Relaxed structures: Ti3Se5

A uniaxial stress strained Ti3Se5 along [010]. Positive strain is tensile. The atoms and the rest of the lattice relaxed, so that the only stress is the imposed one.

Ti3Se5 (C2/c), +1.2% uniaxial strain along [010], relaxed in r2SCAN (VASP):
{"group": "C2/c", "cell": {"a": 12.215, "b": 6.311, "c": 9.417, "beta": 112.0}, "sites": [["Se", "4e", 0, 0.1756, 0.75], ["Se", "8f", 0.1061, 0.3273, 0.4497], ["Se", "8f", 0.1993, 0.1637, 0.1504], ["Ti", "4a", 0, 0, 0], ["Ti", "8f", 0.0981, 0.4925, 0.185]]}

Ti3Se5 (C2/c), +1.2% uniaxial strain along [010], relaxed in PBEsol (GPAW):
{"group": "C2/c", "cell": {"a": 12.019, "b": 6.149, "c": 9.311, "beta": 112.18}, "sites": [["Se", "4e", 0, 0.1693, 0.75], ["Se", "8f", 0.1112, 0.3248, 0.4469], ["Se", "8f", 0.2032, 0.1659, 0.1484], ["Ti", "4a", 0, 0, 0], ["Ti", "8f", 0.0951, 0.4949, 0.1785]]}

Ti3Se5 (C2/c), +2.4% uniaxial strain along [010], relaxed in r2SCAN (VASP):
{"group": "C2/c", "cell": {"a": 12.173, "b": 6.386, "c": 9.386, "beta": 111.84}, "sites": [["Se", "4e", 0, 0.1776, 0.75], ["Se", "8f", 0.1059, 0.3267, 0.4502], ["Se", "8f", 0.199, 0.1639, 0.1506], ["Ti", "4a", 0, 0, 0], ["Ti", "8f", 0.0984, 0.4917, 0.186]]}

Ti3Se5 (C2/c), +2.4% uniaxial strain along [010], relaxed in PBEsol (GPAW):
{"group": "C2/c", "cell": {"a": 11.98, "b": 6.221, "c": 9.28, "beta": 112.04}, "sites": [["Se", "4e", 0, 0.1716, 0.75], ["Se", "8f", 0.111, 0.324, 0.4473], ["Se", "8f", 0.2029, 0.1662, 0.1486], ["Ti", "4a", 0, 0, 0], ["Ti", "8f", 0.0954, 0.4942, 0.1792]]}

Ti3Se5 (C2/c), +3.6% uniaxial strain along [010], relaxed in r2SCAN (VASP):
{"group": "C2/c", "cell": {"a": 12.132, "b": 6.461, "c": 9.355, "beta": 111.68}, "sites": [["Se", "4e", 0, 0.1797, 0.75], ["Se", "8f", 0.1056, 0.3263, 0.4507], ["Se", "8f", 0.1987, 0.164, 0.1507], ["Ti", "4a", 0, 0, 0], ["Ti", "8f", 0.0988, 0.4909, 0.187]]}

Ti3Se5 (C2/c), +3.6% uniaxial strain along [010], relaxed in PBEsol (GPAW):
{"group": "C2/c", "cell": {"a": 11.942, "b": 6.294, "c": 9.249, "beta": 111.9}, "sites": [["Se", "4e", 0, 0.1739, 0.75], ["Se", "8f", 0.1108, 0.3234, 0.4477], ["Se", "8f", 0.2025, 0.1664, 0.1489], ["Ti", "4a", 0, 0, 0], ["Ti", "8f", 0.0958, 0.4935, 0.18]]}

Ti3Se5 (C2/c), +3.6% uniaxial strain along [010], other dimensions held, relaxed in r2SCAN (VASP):
{"group": "C2/c", "cell": {"a": 12.257, "b": 6.461, "c": 9.448, "beta": 112.14}, "sites": [["Se", "4e", 0, 0.1799, 0.75], ["Se", "8f", 0.1044, 0.3274, 0.4511], ["Se", "8f", 0.1978, 0.1637, 0.1522], ["Ti", "4a", 0, 0, 0], ["Ti", "8f", 0.0988, 0.4916, 0.1874]]}

Ti3Se5 (C2/c), +3.6% uniaxial strain along [010], other dimensions held, relaxed in PBEsol (GPAW):
{"group": "C2/c", "cell": {"a": 12.058, "b": 6.294, "c": 9.343, "beta": 112.3}, "sites": [["Se", "4e", 0, 0.1739, 0.75], ["Se", "8f", 0.1096, 0.3247, 0.4482], ["Se", "8f", 0.2016, 0.1657, 0.1506], ["Ti", "4a", 0, 0, 0], ["Ti", "8f", 0.0959, 0.4939, 0.1803]]}
